Relaxed structures: MgAg2SiSSe3

Films of MgAg2SiSSe3 with (010) faces were cut to different thicknesses. Each has the bulk's composition, and bare surfaces. Indices refer to the conventional cell of the ordered crystal (Cm). On the tetragonal axes of the simpler crystal in which S and Se aren't told apart, (010) is of the type {110}. The in-plane lattice was held at the bulk's, and all atoms relaxed.

The (010) surface of MgAg2SiSSe3 (Cm), 4.1 Å film, relaxed in HSE06:
8
Lattice="7.2425 -0.1089 0 -2.668 6.6891 0 0 0 16.7897" pbc="T T F"
Se 1.969 5.293 6.542
Ag 2.829 2.911 7.014
Se 1.431 0.137 8.395
S 4.448 1.577 8.395
Mg 3.798 5.539 8.395
Si 0.959 6.27 8.395
Ag 2.829 2.911 9.776
Se 1.969 5.293 10.248

The (010) surface of MgAg2SiSSe3 (Cm), 4.1 Å film, relaxed in PBEsol:
8
Lattice="7.0786 0.0031 0 -2.5057 6.5834 0 0 0 16.7897" pbc="T T F"
Se 1.966 5.239 6.51
Ag 2.888 2.964 7.051
Se 1.329 0.271 8.395
S 4.412 1.591 8.395
Mg 3.803 5.479 8.395
Si 0.987 6.201 8.395
Ag 2.888 2.964 9.739
Se 1.966 5.239 10.28

The (010) surface of MgAg2SiSSe3 (Cm), 4.1 Å film, relaxed in r2SCAN:
8
Lattice="7.218 -0.106 0 -2.6565 6.6741 0 0 0 16.7897" pbc="T T F"
Se 1.948 5.283 6.529
Ag 2.842 2.937 7.039
Se 1.409 0.128 8.395
S 4.445 1.583 8.395
Mg 3.791 5.463 8.395
Si 0.95 6.26 8.395
Ag 2.842 2.937 9.751
Se 1.948 5.283 10.26

The (010) surface of MgAg2SiSSe3 (Cm), 8.1 Å film, relaxed in HSE06:
16
Lattice="7.2425 -0.1089 0 -2.668 6.6891 0 0 0 20.8438" pbc="T T F"
Se 2.009 6.061 6.338
Ag 2.583 3.787 7.118
Se -1.296 5.905 8.062
Si 0.925 6.538 8.198
S 3.53 2.053 8.487
Mg 5.528 3.43 8.941
Se 1.98 5.762 10.108
Ag 4.592 6.373 10.247
Ag 2.305 3.083 10.597
Se -0.307 2.472 10.736
Mg 3.24 0.14 11.903
S -1.425 5.452 12.357
Si 5.88 3.139 12.646
Se 3.66 2.506 12.782
Ag 0.296 0.497 13.726
Se -0.278 2.771 14.506

The (010) surface of MgAg2SiSSe3 (Cm), 8.1 Å film, relaxed in PBEsol:
16
Lattice="7.0786 0.0031 0 -2.5057 6.5834 0 0 0 20.8438" pbc="T T F"
Se 2.164 6.026 6.383
Ag 2.644 3.821 7.291
Se -1.217 5.892 7.989
Si 1.017 6.451 8.23
S 3.466 2.065 8.603
Mg 5.357 3.607 9.018
Se 2.026 5.657 10.167
Ag 4.562 6.306 10.197
Ag 2.276 3.013 10.647
Se -0.261 2.364 10.676
Mg 3.071 0.314 11.826
S -1.326 5.356 12.241
Si 5.81 3.161 12.614
Se 3.575 2.602 12.855
Ag 0.358 0.528 13.553
Se -0.123 2.733 14.461

The (010) surface of MgAg2SiSSe3 (Cm), 8.1 Å film, relaxed in r2SCAN:
16
Lattice="7.218 -0.106 0 -2.6565 6.6741 0 0 0 20.8438" pbc="T T F"
Se 2.054 6.064 6.375
Ag 2.589 3.815 7.227
Se -1.296 5.904 8.023
Si 0.928 6.522 8.216
S 3.511 2.048 8.536
Mg 5.495 3.454 8.938
Se 1.958 5.719 10.138
Ag 4.56 6.308 10.211
Ag 2.28 3.024 10.633
Se -0.322 2.435 10.706
Mg 3.214 0.169 11.906
S -1.426 5.438 12.308
Si 5.865 3.132 12.627
Se 3.641 2.514 12.82
Ag 0.308 0.531 13.617
Se -0.227 2.779 14.469

The (010) surface of MgAg2SiSSe3 (Cm), 12.2 Å film, relaxed in HSE06:
24
Lattice="7.2425 -0.1089 0 -2.668 6.6891 0 0 0 24.898" pbc="T T F"
Se 2.012 6.113 6.411
Ag 2.547 3.823 7.108
Se -1.302 5.959 8.081
Si 0.913 6.587 8.267
S 3.581 2.106 8.399
Mg 5.56 3.461 8.885
Se 1.936 5.913 10.229
Ag 2.306 3.307 10.28
Ag 4.594 6.289 10.288
Se -0.242 2.475 10.646
Se 3.696 2.526 12.449
Si 5.89 3.21 12.449
S -1.477 5.469 12.449
Mg 0.772 6.587 12.449
Se -0.242 2.475 14.252
Ag 2.306 3.307 14.618
Ag 4.594 6.289 14.61
Se 1.936 5.913 14.669
Mg 5.56 3.461 16.013
S 3.581 2.106 16.499
Si 0.913 6.587 16.631
Se -1.302 5.959 16.817
Ag 2.547 3.823 17.79
Se 2.012 6.113 18.487

The (010) surface of MgAg2SiSSe3 (Cm), 12.2 Å film, relaxed in PBEsol:
24
Lattice="7.0786 0.0031 0 -2.5057 6.5834 0 0 0 24.898" pbc="T T F"
Se 2.084 6.067 6.41
Ag 2.559 3.863 7.266
Se -1.247 5.943 8.069
Si 0.985 6.508 8.281
S 3.554 2.124 8.442
Mg 5.419 3.602 8.996
Ag 2.322 3.307 10.256
Se 2.009 5.862 10.264
Ag 4.616 6.252 10.317
Se -0.137 2.387 10.632
Se 3.62 2.587 12.449
Si 5.838 3.228 12.449
S -1.405 5.397 12.449
Mg 0.814 6.559 12.449
Se -0.137 2.387 14.266
Ag 2.322 3.307 14.642
Se 2.009 5.862 14.634
Ag 4.616 6.252 14.581
Mg 5.419 3.602 15.902
S 3.554 2.124 16.456
Si 0.985 6.508 16.617
Se -1.247 5.943 16.829
Ag 2.559 3.863 17.632
Se 2.084 6.067 18.488

The (010) surface of MgAg2SiSSe3 (Cm), 12.2 Å film, relaxed in r2SCAN:
24
Lattice="7.218 -0.106 0 -2.6565 6.6741 0 0 0 24.898" pbc="T T F"
Se 2.012 6.092 6.425
Ag 2.53 3.844 7.227
Se -1.313 5.963 8.078
Si 0.908 6.572 8.276
S 3.597 2.1 8.415
Mg 5.557 3.473 8.906
Ag 2.313 3.313 10.253
Se 1.92 5.901 10.252
Ag 4.574 6.227 10.294
Se -0.222 2.446 10.648
Se 3.667 2.538 12.449
Si 5.878 3.191 12.449
S -1.484 5.456 12.449
Mg 0.745 6.598 12.449
Se -0.222 2.446 14.25
Ag 2.313 3.313 14.645
Se 1.92 5.901 14.646
Ag 4.574 6.227 14.604
Mg 5.557 3.473 15.992
S 3.597 2.1 16.483
Si 0.908 6.572 16.622
Se -1.313 5.963 16.82
Ag 2.53 3.844 17.671
Se 2.012 6.092 18.473

The (010) surface of MgAg2SiSSe3 (Cm), 16.2 Å film, relaxed in HSE06:
32
Lattice="7.2425 -0.1089 0 -2.668 6.6891 0 0 0 28.9521" pbc="T T F"
Se 2.054 6.152 6.394
Ag 2.597 3.861 7.098
Se -1.269 5.943 8.036
Si 0.932 6.612 8.239
S 3.594 2.13 8.408
Mg 5.581 3.475 8.949
Se 1.944 5.919 10.198
Ag 4.577 6.315 10.192
Ag 2.277 3.305 10.277
Se -0.251 2.476 10.737
S -1.469 5.503 12.355
Mg 0.772 6.621 12.395
Se 3.671 2.555 12.463
Si 5.858 3.25 12.516
Ag 4.576 6.524 14.307
Se -0.314 2.598 14.374
Ag 2.289 3.234 14.645
Se 1.973 5.888 14.578
Si 3.571 -0.04 16.436
Se -1.285 5.954 16.489
S 3.486 2.104 16.597
Mg 5.727 3.222 16.558
Se 2.037 5.766 18.215
Ag 7.232 -0.094 18.675
Se -0.343 2.629 18.754
Ag 2.29 3.025 18.76
Mg 3.293 0.185 20.003
S -1.361 5.529 20.544
Si 5.888 3.213 20.714
Se 3.686 2.544 20.916
Ag 0.31 0.571 21.854
Se -0.234 2.862 22.558

The (010) surface of MgAg2SiSSe3 (Cm), 16.2 Å film, relaxed in PBEsol:
32
Lattice="7.0786 0.0031 0 -2.5057 6.5834 0 0 0 28.9521" pbc="T T F"
Se 2.143 6.116 6.409
Ag 2.613 3.909 7.272
Se -1.208 5.927 8.016
Si 1.007 6.541 8.261
S 3.562 2.156 8.473
Mg 5.453 3.615 9.044
Se 2.011 5.871 10.244
Ag 4.592 6.278 10.215
Ag 2.269 3.309 10.261
Se -0.159 2.384 10.73
S -1.392 5.435 12.343
Mg 3.328 0.005 12.42
Se 3.583 2.614 12.467
Si 5.79 3.28 12.517
Ag 4.598 6.514 14.289
Se -0.218 2.531 14.389
Se 2.068 5.824 14.563
Ag 2.312 3.221 14.663
Si 0.998 6.57 16.435
Mg 5.614 3.298 16.533
Se -1.209 5.905 16.485
S 3.4 2.145 16.609
Se 2.127 5.677 18.222
Ag 7.061 0.018 18.691
Se -0.275 2.578 18.708
Ag 2.305 2.985 18.737
Mg 3.166 0.322 19.909
S -1.23 5.446 20.479
Si 5.799 3.251 20.691
Se 3.584 2.636 20.936
Ag 0.327 0.616 21.68
Se -0.143 2.822 22.543

The (010) surface of MgAg2SiSSe3 (Cm), 16.2 Å film, relaxed in r2SCAN:
32
Lattice="7.218 -0.106 0 -2.6565 6.6741 0 0 0 28.9521" pbc="T T F"
Se 2.064 6.129 6.415
Ag 2.585 3.881 7.225
Se -1.273 5.943 8.033
Si 0.934 6.595 8.254
S 3.612 2.123 8.435
Mg 5.58 3.487 8.974
Se 1.931 5.905 10.229
Ag 4.559 6.254 10.195
Ag 2.274 3.306 10.25
Se -0.235 2.444 10.749
Mg 3.411 -0.044 12.409
S -1.473 5.496 12.354
Se 3.636 2.569 12.467
Si 5.838 3.24 12.519
Ag 4.562 6.511 14.289
Se -0.312 2.588 14.384
Se 1.969 5.872 14.568
Ag 2.281 3.227 14.663
Si 3.557 -0.045 16.433
Mg 5.692 3.24 16.544
Se -1.301 5.959 16.485
S 3.465 2.106 16.598
Se 2.046 5.728 18.203
Ag -0.007 0.022 18.702
Se -0.35 2.621 18.723
Ag 2.278 2.97 18.757
Mg 3.3 0.203 19.978
S -1.325 5.513 20.517
Si 5.871 3.205 20.698
Se 3.664 2.553 20.919
Ag 0.305 0.597 21.728
Se -0.217 2.845 22.537
